Relaxed structures: K2AlF6

In K2AlF6 at 15 GPa, every K atom was replaced by Na, Rb or Cs. Each began in the structure of K2AlF6, and the atoms and the lattice relaxed at 15 GPa within its symmetry.

K2AlF6 (P-3m1), at 15 GPa, relaxed in PBEsol (VASP):
{"group": "P-3m1", "cell": {"a": 5.262, "c": 4.083}, "sites": [["Al", "1a", 0, 0, 0], ["F", "6i", 0.1624, 0.3249, 0.7599], ["K", "2d", "1/3", "2/3", 0.2763]]}

K2AlF6 (P-3m1), at 15 GPa, relaxed in LDA (GPAW):
{"group": "P-3m1", "cell": {"a": 5.183, "c": 4.0}, "sites": [["Al", "1a", 0, 0, 0], ["F", "6i", 0.1641, 0.3282, 0.7563], ["K", "2d", "1/3", "2/3", 0.272]]}

K2AlF6 (P-3m1), at 15 GPa, relaxed in BEEF-vdW (VASP):
{"group": "P-3m1", "cell": {"a": 5.37, "c": 4.231}, "sites": [["Al", "1a", 0, 0, 0], ["F", "6i", 0.1606, 0.3212, 0.7654], ["K", "2d", "1/3", "2/3", 0.2833]]}

Na2AlF6 (P-3m1), at 15 GPa, relaxed in PBEsol (VASP):
{"group": "P-3m1", "cell": {"a": 5.041, "c": 3.795}, "sites": [["Al", "1a", 0, 0, 0], ["F", "6i", 0.1715, 0.343, 0.7521], ["Na", "2d", "1/3", "2/3", 0.2762]]}

Na2AlF6 (P-3m1), at 15 GPa, relaxed in LDA (GPAW):
{"group": "P-3m1", "cell": {"a": 4.985, "c": 3.711}, "sites": [["Al", "1a", 0, 0, 0], ["F", "6i", 0.173, 0.3461, 0.7495], ["Na", "2d", "1/3", "2/3", 0.2712]]}

Na2AlF6 (P-3m1), at 15 GPa, relaxed in BEEF-vdW (VASP):
{"group": "P-3m1", "cell": {"a": 5.115, "c": 3.897}, "sites": [["Al", "1a", 0, 0, 0], ["F", "6i", 0.1701, 0.3403, 0.755], ["Na", "2d", "1/3", "2/3", 0.2812]]}

Rb2AlF6 (P-3m1), at 15 GPa, relaxed in PBEsol (VASP):
{"group": "P-3m1", "cell": {"a": 5.458, "c": 4.147}, "sites": [["Al", "1a", 0, 0, 0], ["F", "6i", 0.1568, 0.3136, 0.7627], ["Rb", "2d", "1/3", "2/3", 0.2757]]}

Rb2AlF6 (P-3m1), at 15 GPa, relaxed in LDA (GPAW):
{"group": "P-3m1", "cell": {"a": 5.391, "c": 4.07}, "sites": [["Al", "1a", 0, 0, 0], ["F", "6i", 0.1579, 0.3158, 0.7592], ["Rb", "2d", "1/3", "2/3", 0.2711]]}

Rb2AlF6 (P-3m1), at 15 GPa, relaxed in BEEF-vdW (VASP):
{"group": "P-3m1", "cell": {"a": 5.561, "c": 4.302}, "sites": [["Al", "1a", 0, 0, 0], ["F", "6i", 0.1552, 0.3105, 0.7685], ["Rb", "2d", "1/3", "2/3", 0.2828]]}

Cs2AlF6 (P-3m1), at 15 GPa, relaxed in PBEsol (VASP):
{"group": "P-3m1", "cell": {"a": 5.554, "c": 4.387}, "sites": [["Al", "1a", 0, 0, 0], ["Cs", "2d", "1/3", "2/3", 0.2833], ["F", "6i", 0.1536, 0.3072, 0.7716]]}

Cs2AlF6 (P-3m1), at 15 GPa, relaxed in LDA (GPAW):
{"group": "P-3m1", "cell": {"a": 5.474, "c": 4.352}, "sites": [["Al", "1a", 0, 0, 0], ["Cs", "2d", "1/3", "2/3", 0.2821], ["F", "6i", 0.1547, 0.3094, 0.7699]]}

Cs2AlF6 (P-3m1), at 15 GPa, relaxed in BEEF-vdW (VASP):
{"group": "P-3m1", "cell": {"a": 5.731, "c": 4.438}, "sites": [["Al", "1a", 0, 0, 0], ["Cs", "2d", "1/3", "2/3", 0.2839], ["F", "6i", 0.1508, 0.3016, 0.7737]]}

Cs2AlF6 (P-3m1), at 15 GPa, relaxed in r2SCAN (VASP):
{"group": "P-3m1", "cell": {"a": 5.631, "c": 4.367}, "sites": [["Al", "1a", 0, 0, 0], ["Cs", "2d", "1/3", "2/3", 0.2828], ["F", "6i", 0.1509, 0.3019, 0.7716]]}
